Relaxed structures: Sr2TiO4

Shear strain was applied to Sr2TiO4 between [110] and [001]. The strain is the decrease of the right angle between them, in hundredths of a radian. Only the atoms relaxed in the strained cells.

Sr2TiO4 (I4/mmm), relaxed in SOGGA11 (VASP):
{"group": "I4/mmm", "cell": {"a": 3.964, "c": 12.752}, "sites": [["O", "4c", 0, 0.5, 0], ["O", "4e", 0, 0, 0.1554], ["Sr", "4e", 0, 0, 0.3583], ["Ti", "2a", 0, 0, 0]]}

Sr2TiO4 (I4/mmm), +1.5% shear strain between [110] and [001], relaxed in HSE06 (VASP):
{"group": "C2/m", "cell": {"a": 5.494, "b": 5.494, "c": 6.822, "beta": 112.88}, "sites": [["O", "4e", 0.25, 0.25, 0], ["O", "4i", 0.1537, 0, 0.3143], ["Sr", "4i", 0.1441, 0.5, 0.2908], ["Ti", "2a", 0, 0, 0]]}

Sr2TiO4 (I4/mmm), +1.5% shear strain between [110] and [001], relaxed in PBEsol (Quantum ESPRESSO):
{"group": "C2/m", "cell": {"a": 5.477, "b": 5.477, "c": 6.783, "beta": 112.95}, "sites": [["O", "4e", 0.25, 0.25, 0], ["O", "4i", 0.1553, 0, 0.3173], ["Sr", "4i", 0.1439, 0.5, 0.2903], ["Ti", "2a", 0, 0, 0]]}

Sr2TiO4 (I4/mmm), +1.5% shear strain between [110] and [001], relaxed in r2SCAN (VASP):
{"group": "C2/m", "cell": {"a": 5.508, "b": 5.508, "c": 6.843, "beta": 112.87}, "sites": [["O", "4e", 0.25, 0.25, 0], ["O", "4i", 0.1545, 0, 0.3157], ["Sr", "4i", 0.1439, 0.5, 0.2907], ["Ti", "2a", 0, 0, 0]]}

Sr2TiO4 (I4/mmm), +1.5% shear strain between [110] and [001], relaxed in SOGGA11 (VASP):
{"group": "C2/m", "cell": {"a": 5.607, "b": 5.607, "c": 6.926, "beta": 113.01}, "sites": [["O", "4e", 0.25, 0.25, 0], ["O", "4i", 0.1514, 0, 0.3108], ["Sr", "4i", 0.1415, 0.5, 0.2834], ["Ti", "2a", 0, 0, 0]]}

Sr2TiO4 (I4/mmm), +3% shear strain between [110] and [001], relaxed in HSE06 (VASP):
{"group": "C2/m", "cell": {"a": 5.494, "b": 5.494, "c": 6.784, "beta": 112.16}, "sites": [["O", "4e", 0.25, 0.25, 0], ["O", "4i", 0.1503, 0, 0.3143], ["Sr", "4i", 0.1429, 0.5, 0.2908], ["Ti", "2a", 0, 0, 0]]}

Sr2TiO4 (I4/mmm), +3% shear strain between [110] and [001], relaxed in PBEsol (Quantum ESPRESSO):
{"group": "C2/m", "cell": {"a": 5.478, "b": 5.477, "c": 6.746, "beta": 112.22}, "sites": [["O", "4e", 0.25, 0.25, 0], ["O", "4i", 0.1519, 0, 0.3173], ["Sr", "4i", 0.1428, 0.5, 0.2904], ["Ti", "2a", 0, 0, 0]]}

Sr2TiO4 (I4/mmm), +3% shear strain between [110] and [001], relaxed in r2SCAN (VASP):
{"group": "C2/m", "cell": {"a": 5.508, "b": 5.508, "c": 6.806, "beta": 112.14}, "sites": [["O", "4e", 0.25, 0.25, 0], ["O", "4i", 0.1512, 0, 0.3157], ["Sr", "4i", 0.1426, 0.5, 0.2907], ["Ti", "2a", 0, 0, 0]]}

Sr2TiO4 (I4/mmm), +3% shear strain between [110] and [001], relaxed in SOGGA11 (VASP):
{"group": "C2/m", "cell": {"a": 5.608, "b": 5.607, "c": 6.888, "beta": 112.29}, "sites": [["O", "4e", 0.25, 0.25, 0], ["O", "4i", 0.1474, 0, 0.3108], ["Sr", "4i", 0.1413, 0.5, 0.2835], ["Ti", "2a", 0, 0, 0]]}

Sr2TiO4 (I4/mmm), +4.5% shear strain between [110] and [001], relaxed in HSE06 (VASP):
{"group": "C2/m", "cell": {"a": 5.495, "b": 5.494, "c": 6.747, "beta": 111.43}, "sites": [["O", "4e", 0.25, 0.25, 0], ["O", "4i", 0.147, 0, 0.3144], ["Sr", "4i", 0.1416, 0.5, 0.2909], ["Ti", "2a", 0, 0, 0]]}

Sr2TiO4 (I4/mmm), +4.5% shear strain between [110] and [001], relaxed in PBEsol (Quantum ESPRESSO):
{"group": "C2/m", "cell": {"a": 5.479, "b": 5.477, "c": 6.709, "beta": 111.5}, "sites": [["O", "4e", 0.25, 0.25, 0], ["O", "4i", 0.1485, 0, 0.3174], ["Sr", "4i", 0.1416, 0.5, 0.2905], ["Ti", "2a", 0, 0, 0]]}

Sr2TiO4 (I4/mmm), +4.5% shear strain between [110] and [001], relaxed in r2SCAN (VASP):
{"group": "C2/m", "cell": {"a": 5.509, "b": 5.508, "c": 6.768, "beta": 111.41}, "sites": [["O", "4e", 0.25, 0.25, 0], ["O", "4i", 0.1479, 0, 0.3158], ["Sr", "4i", 0.1413, 0.5, 0.2908], ["Ti", "2a", 0, 0, 0]]}

Sr2TiO4 (I4/mmm), +4.5% shear strain between [110] and [001], relaxed in SOGGA11 (VASP):
{"group": "C2/m", "cell": {"a": 5.608, "b": 5.607, "c": 6.85, "beta": 111.56}, "sites": [["O", "4e", 0.25, 0.25, 0], ["O", "4i", 0.1435, 0, 0.3108], ["Sr", "4i", 0.1412, 0.5, 0.2836], ["Ti", "2a", 0, 0, 0]]}
